Relaxed structures: GaAl5P3As3

In GaAl5P3As3, one Al atom in 20 (site 3 of 5) was replaced by Zn or Pb. All runs used one cell of 48 atoms, in which the atoms and the lattice relaxed.

GaAl5P3As3 (P3m1), relaxed in r2SCAN+rVV10:
{"group": "P3m1", "cell": {"a": 3.934, "c": 19.258}, "sites": [["Al", "1a", 0, 0, 0.504], ["Al", "1a", 0, 0, 0.9991], ["Al", "1b", "1/3", "2/3", 0.3328], ["Al", "1b", "1/3", "2/3", 0.8367], ["Al", "1c", "2/3", "1/3", 0.1615], ["As", "1b", "1/3", "2/3", 0.4599], ["As", "1c", "2/3", "1/3", 0.2886], ["As", "1c", "2/3", "1/3", 0.7928], ["Ga", "1c", "2/3", "1/3", 0.6659], ["P", "1a", 0, 0, 0.1222], ["P", "1a", 0, 0, 0.6267], ["P", "1b", "1/3", "2/3", 0.9598]]}

Zn substituting for Al (site 3 of 5) in GaAl5P3As3 (P3m1), 1 in 20, spin-polarized, relaxed in r2SCAN:
{"group": "P3m1", "cell": {"a": 7.865, "c": 19.377}, "sites": [["Al", "1a", 0, 0, 0.0009], ["Al", "1b", "1/3", "2/3", 0.8395], ["Al", "1c", "2/3", "1/3", 0.1624], ["Al", "1c", "2/3", "1/3", 0.6673], ["Al", "3d", 0.001, 0.5005, 0.4953], ["Al", "3d", 0.1666, 0.3333, 0.163], ["Al", "3d", 0.1672, 0.3343, 0.6672], ["Al", "3d", 0.3334, 0.1667, 0.8389], ["Al", "3d", 0.5, 0, 0.0009], ["As", "1b", "1/3", "2/3", 0.2073], ["As", "1b", "1/3", "2/3", 0.7131], ["As", "1c", "2/3", "1/3", 0.5406], ["As", "3d", 0.1661, 0.3323, 0.5414], ["As", "3d", 0.3333, 0.1666, 0.712], ["As", "3d", 0.3341, 0.167, 0.2068], ["Ga", "1b", "1/3", "2/3", 0.334], ["Ga", "3d", 0.3309, 0.1655, 0.3333], ["P", "1a", 0, 0, 0.3728], ["P", "1a", 0, 0, 0.8782], ["P", "1c", "2/3", "1/3", 0.04], ["P", "3d", 0.1667, 0.3334, 0.0403], ["P", "3d", 0.5001, 0.0002, 0.8783], ["P", "3d", 0.5002, 0.0005, 0.3732], ["Zn", "1a", 0, 0, 0.4923]]}

Zn substituting for Al (site 3 of 5) in GaAl5P3As3 (P3m1), 1 in 20, spin-polarized, relaxed in PBEsol:
{"group": "P3m1", "cell": {"a": 7.853, "c": 19.354}, "sites": [["Al", "1a", 0, 0, 0.001], ["Al", "1b", "1/3", "2/3", 0.8398], ["Al", "1c", "2/3", "1/3", 0.1622], ["Al", "1c", "2/3", "1/3", 0.6672], ["Al", "3d", 0.0018, 0.5009, 0.4952], ["Al", "3d", 0.1666, 0.3333, 0.1628], ["Al", "3d", 0.1672, 0.3344, 0.6669], ["Al", "3d", 0.3334, 0.1667, 0.8391], ["Al", "3d", 0.5, 0, 0.0009], ["As", "1b", "1/3", "2/3", 0.2075], ["As", "1b", "1/3", "2/3", 0.7132], ["As", "1c", "2/3", "1/3", 0.5404], ["As", "3d", 0.1651, 0.3301, 0.5411], ["As", "3d", 0.3332, 0.1666, 0.7122], ["As", "3d", 0.3341, 0.167, 0.207], ["Ga", "1b", "1/3", "2/3", 0.3342], ["Ga", "3d", 0.3308, 0.1654, 0.3336], ["P", "1a", 0, 0, 0.373], ["P", "1a", 0, 0, 0.8783], ["P", "1c", "2/3", "1/3", 0.0399], ["P", "3d", 0.1667, 0.3334, 0.0402], ["P", "3d", 0.5001, 0.0002, 0.8784], ["P", "3d", 0.5003, 0.0005, 0.373], ["Zn", "1a", 0, 0, 0.4921]]}

Zn substituting for Al (site 3 of 5) in GaAl5P3As3 (P3m1), 1 in 20, spin-polarized, relaxed in r2SCAN+rVV10:
{"group": "P3m1", "cell": {"a": 7.846, "c": 19.334}, "sites": [["Al", "1a", 0, 0, 0.0009], ["Al", "1b", "1/3", "2/3", 0.8395], ["Al", "1c", "2/3", "1/3", 0.1625], ["Al", "1c", "2/3", "1/3", 0.6672], ["Al", "3d", 0.0011, 0.5006, 0.4953], ["Al", "3d", 0.1666, 0.3333, 0.1631], ["Al", "3d", 0.1671, 0.3343, 0.6671], ["Al", "3d", 0.3334, 0.1667, 0.8388], ["Al", "3d", 0.5, 0, 0.0009], ["As", "1b", "1/3", "2/3", 0.2075], ["As", "1b", "1/3", "2/3", 0.713], ["As", "1c", "2/3", "1/3", 0.5405], ["As", "3d", 0.1659, 0.3318, 0.5413], ["As", "3d", 0.3333, 0.1666, 0.7119], ["As", "3d", 0.3341, 0.167, 0.2069], ["Ga", "1b", "1/3", "2/3", 0.3341], ["Ga", "3d", 0.3309, 0.1655, 0.3334], ["P", "1a", 0, 0, 0.3728], ["P", "1a", 0, 0, 0.8781], ["P", "1c", "2/3", "1/3", 0.0401], ["P", "3d", 0.1667, 0.3334, 0.0404], ["P", "3d", 0.5001, 0.0002, 0.8783], ["P", "3d", 0.5002, 0.0005, 0.3731], ["Zn", "1a", 0, 0, 0.4923]]}

Pb substituting for Al (site 3 of 5) in GaAl5P3As3 (P3m1), 1 in 20, relaxed in r2SCAN:
{"group": "P3m1", "cell": {"a": 7.919, "c": 19.448}, "sites": [["Al", "1a", 0, 0, 0.0009], ["Al", "1b", "1/3", "2/3", 0.8428], ["Al", "1c", "2/3", "1/3", 0.1593], ["Al", "1c", "2/3", "1/3", 0.6681], ["Al", "3d", 0.0002, 0.5001, 0.0008], ["Al", "3d", 0.1669, 0.3337, 0.1623], ["Al", "3d", 0.1687, 0.3375, 0.6716], ["Al", "3d", 0.334, 0.167, 0.8396], ["Al", "3d", 0.5012, 0.0023, 0.4952], ["As", "1b", "1/3", "2/3", 0.2067], ["As", "1b", "1/3", "2/3", 0.7178], ["As", "1c", "2/3", "1/3", 0.5406], ["As", "3d", 0.1824, 0.3647, 0.5463], ["As", "3d", 0.334, 0.167, 0.7126], ["As", "3d", 0.3365, 0.1682, 0.204], ["Ga", "1b", "1/3", "2/3", 0.3333], ["Ga", "3d", 0.3378, 0.1689, 0.3299], ["P", "1a", 0, 0, 0.3577], ["P", "1a", 0, 0, 0.8782], ["P", "1c", "2/3", "1/3", 0.0382], ["P", "3d", 0.1668, 0.3335, 0.0399], ["P", "3d", 0.5002, 0.0004, 0.3727], ["P", "3d", 0.5005, 0.001, 0.8789], ["Pb", "1a", 0, 0, 0.4954]]}

Pb substituting for Al (site 3 of 5) in GaAl5P3As3 (P3m1), 1 in 20, relaxed in PBEsol:
{"group": "P3m1", "cell": {"a": 7.91, "c": 19.343}, "sites": [["Al", "1a", 0, 0, 0.0009], ["Al", "1b", "1/3", "2/3", 0.8435], ["Al", "1c", "2/3", "1/3", 0.1606], ["Al", "1c", "2/3", "1/3", 0.6688], ["Al", "3d", 0.1669, 0.3338, 0.1615], ["Al", "3d", 0.1682, 0.3364, 0.6722], ["Al", "3d", 0.3335, 0.1667, 0.8406], ["Al", "3d", 0.5002, 0.0003, 0.0012], ["Al", "3d", 0.5029, 0.0059, 0.4928], ["As", "1b", "1/3", "2/3", 0.2059], ["As", "1b", "1/3", "2/3", 0.717], ["As", "1c", "2/3", "1/3", 0.541], ["As", "3d", 0.1826, 0.3653, 0.545], ["As", "3d", 0.3342, 0.1671, 0.2047], ["As", "3d", 0.3343, 0.1671, 0.7127], ["Ga", "1b", "1/3", "2/3", 0.3322], ["Ga", "3d", 0.3373, 0.1687, 0.3307], ["P", "1a", 0, 0, 0.3638], ["P", "1a", 0, 0, 0.878], ["P", "1c", "2/3", "1/3", 0.0389], ["P", "3d", 0.0002, 0.5001, 0.371], ["P", "3d", 0.1667, 0.3333, 0.0392], ["P", "3d", 0.5006, 0.0011, 0.8786], ["Pb", "1a", 0, 0, 0.4987]]}

Pb substituting for Al (site 3 of 5) in GaAl5P3As3 (P3m1), 1 in 20, relaxed in r2SCAN+rVV10:
{"group": "P3m1", "cell": {"a": 7.9, "c": 19.378}, "sites": [["Al", "1a", 0, 0, 0.0009], ["Al", "1b", "1/3", "2/3", 0.8429], ["Al", "1c", "2/3", "1/3", 0.1598], ["Al", "1c", "2/3", "1/3", 0.6682], ["Al", "3d", 0.1669, 0.3338, 0.1622], ["Al", "3d", 0.1686, 0.3371, 0.6717], ["Al", "3d", 0.3337, 0.1669, 0.8398], ["Al", "3d", 0.5, 0, 0.001], ["Al", "3d", 0.5017, 0.0034, 0.4945], ["As", "1b", "1/3", "2/3", 0.2065], ["As", "1b", "1/3", "2/3", 0.7174], ["As", "1c", "2/3", "1/3", 0.5406], ["As", "3d", 0.1825, 0.365, 0.5458], ["As", "3d", 0.3341, 0.1671, 0.7125], ["As", "3d", 0.3357, 0.1679, 0.2044], ["Ga", "1b", "1/3", "2/3", 0.3328], ["Ga", "3d", 0.3377, 0.1688, 0.3301], ["P", "1a", 0, 0, 0.36], ["P", "1a", 0, 0, 0.878], ["P", "1c", "2/3", "1/3", 0.0385], ["P", "3d", 0.1667, 0.3335, 0.0398], ["P", "3d", 0.5001, 0.0002, 0.3722], ["P", "3d", 0.5005, 0.001, 0.8787], ["Pb", "1a", 0, 0, 0.4966]]}
